Relaxed structures: RuSi

In RuSi, one Ru atom in 16 was replaced by Ir or Pt. All runs used one cell of 32 atoms, in which the atoms and the lattice relaxed.

RuSi (Pm-3m), relaxed in BEEF-vdW (VASP):
{"group": "Pm-3m", "cell": {"a": 2.939}, "sites": [["Ru", "1a", 0, 0, 0], ["Si", "1b", 0.5, 0.5, 0.5]]}

RuSi (Pm-3m), relaxed in r2SCAN+D3(BJ)-ATM+SOC (our DFT code):
{"group": "Pm-3m", "cell": {"a": 2.907}, "sites": [["Ru", "1a", 0, 0, 0], ["Si", "1b", 0.5, 0.5, 0.5]]}

Ir substituting for Ru in RuSi (Pm-3m), 1 in 16, relaxed in r2SCAN (our DFT code):
{"group": "Fm-3m", "cell": {"a": 11.674}, "sites": [["Ir", "4a", 0, 0, 0], ["Ru", "4b", 0, 0, 0.5], ["Ru", "8c", 0.25, 0.25, 0.25], ["Ru", "24d", 0, 0.25, 0.25], ["Ru", "24e", 0, 0, 0.2491], ["Si", "32f", 0.1248, 0.1248, 0.3752], ["Si", "32f", 0.1265, 0.1265, 0.1265]]}

Ir substituting for Ru in RuSi (Pm-3m), 1 in 16, relaxed in PBEsol (our DFT code):
{"group": "Fm-3m", "cell": {"a": 11.658}, "sites": [["Ir", "4a", 0, 0, 0], ["Ru", "4b", 0, 0, 0.5], ["Ru", "8c", 0.25, 0.25, 0.25], ["Ru", "24d", 0, 0.25, 0.25], ["Ru", "24e", 0, 0, 0.2491], ["Si", "32f", 0.1248, 0.1248, 0.3752], ["Si", "32f", 0.1265, 0.1265, 0.1265]]}

Ir substituting for Ru in RuSi (Pm-3m), 1 in 16, relaxed in BEEF-vdW (VASP):
{"group": "Fm-3m", "cell": {"a": 11.769}, "sites": [["Ir", "4a", 0, 0, 0], ["Ru", "4b", 0, 0, 0.5], ["Ru", "8c", 0.25, 0.25, 0.25], ["Ru", "24d", 0, 0.25, 0.25], ["Ru", "24e", 0, 0, 0.2491], ["Si", "32f", 0.1248, 0.1248, 0.3752], ["Si", "32f", 0.1265, 0.1265, 0.1265]]}

Ir substituting for Ru in RuSi (Pm-3m), 1 in 16, relaxed in r2SCAN+D3(BJ)-ATM+SOC (our DFT code):
{"group": "Fm-3m", "cell": {"a": 11.644}, "sites": [["Ir", "4a", 0, 0, 0], ["Ru", "4b", 0, 0, 0.5], ["Ru", "8c", 0.25, 0.25, 0.25], ["Ru", "24d", 0, 0.25, 0.25], ["Ru", "24e", 0, 0, 0.2491], ["Si", "32f", 0.1248, 0.1248, 0.3752], ["Si", "32f", 0.1265, 0.1265, 0.1265]]}

Ir substituting for Ru in RuSi (Pm-3m), 1 in 16, relaxed in HSE06 (our DFT code):
{"group": "Fm-3m", "cell": {"a": 11.627}, "sites": [["Ir", "4a", 0, 0, 0], ["Ru", "4b", 0, 0, 0.5], ["Ru", "8c", 0.25, 0.25, 0.25], ["Ru", "24d", 0, 0.25, 0.25], ["Ru", "24e", 0, 0, 0.2491], ["Si", "32f", 0.1248, 0.1248, 0.3752], ["Si", "32f", 0.1266, 0.1266, 0.1266]]}

Pt substituting for Ru in RuSi (Pm-3m), 1 in 16, relaxed in r2SCAN (our DFT code):
{"group": "Fm-3m", "cell": {"a": 11.695}, "sites": [["Pt", "4a", 0, 0, 0], ["Ru", "4b", 0, 0, 0.5], ["Ru", "8c", 0.25, 0.25, 0.25], ["Ru", "24d", 0, 0.25, 0.25], ["Ru", "24e", 0, 0, 0.249], ["Si", "32f", 0.1243, 0.1243, 0.3757], ["Si", "32f", 0.1279, 0.1279, 0.1279]]}

Pt substituting for Ru in RuSi (Pm-3m), 1 in 16, relaxed in PBEsol (our DFT code):
{"group": "Fm-3m", "cell": {"a": 11.678}, "sites": [["Pt", "4a", 0, 0, 0], ["Ru", "4b", 0, 0, 0.5], ["Ru", "8c", 0.25, 0.25, 0.25], ["Ru", "24d", 0, 0.25, 0.25], ["Ru", "24e", 0, 0, 0.2489], ["Si", "32f", 0.1244, 0.1244, 0.3756], ["Si", "32f", 0.1278, 0.1278, 0.1278]]}

Pt substituting for Ru in RuSi (Pm-3m), 1 in 16, relaxed in BEEF-vdW (VASP):
{"group": "Fm-3m", "cell": {"a": 11.792}, "sites": [["Pt", "4a", 0, 0, 0], ["Ru", "4b", 0, 0, 0.5], ["Ru", "8c", 0.25, 0.25, 0.25], ["Ru", "24d", 0, 0.25, 0.25], ["Ru", "24e", 0, 0, 0.249], ["Si", "32f", 0.1243, 0.1243, 0.3757], ["Si", "32f", 0.1279, 0.1279, 0.1279]]}

Pt substituting for Ru in RuSi (Pm-3m), 1 in 16, relaxed in r2SCAN+D3(BJ)-ATM+SOC (our DFT code):
{"group": "Fm-3m", "cell": {"a": 11.667}, "sites": [["Pt", "4a", 0, 0, 0], ["Ru", "4b", 0, 0, 0.5], ["Ru", "8c", 0.25, 0.25, 0.25], ["Ru", "24d", 0, 0.25, 0.25], ["Ru", "24e", 0, 0, 0.2489], ["Si", "32f", 0.1244, 0.1244, 0.3756], ["Si", "32f", 0.1279, 0.1279, 0.1279]]}

Pt substituting for Ru in RuSi (Pm-3m), 1 in 16, relaxed in HSE06 (our DFT code):
{"group": "Fm-3m", "cell": {"a": 11.646}, "sites": [["Pt", "4a", 0, 0, 0], ["Ru", "4b", 0, 0, 0.5], ["Ru", "8c", 0.25, 0.25, 0.25], ["Ru", "24d", 0, 0.25, 0.25], ["Ru", "24e", 0, 0, 0.2487], ["Si", "32f", 0.1243, 0.1243, 0.3757], ["Si", "32f", 0.1282, 0.1282, 0.1282]]}
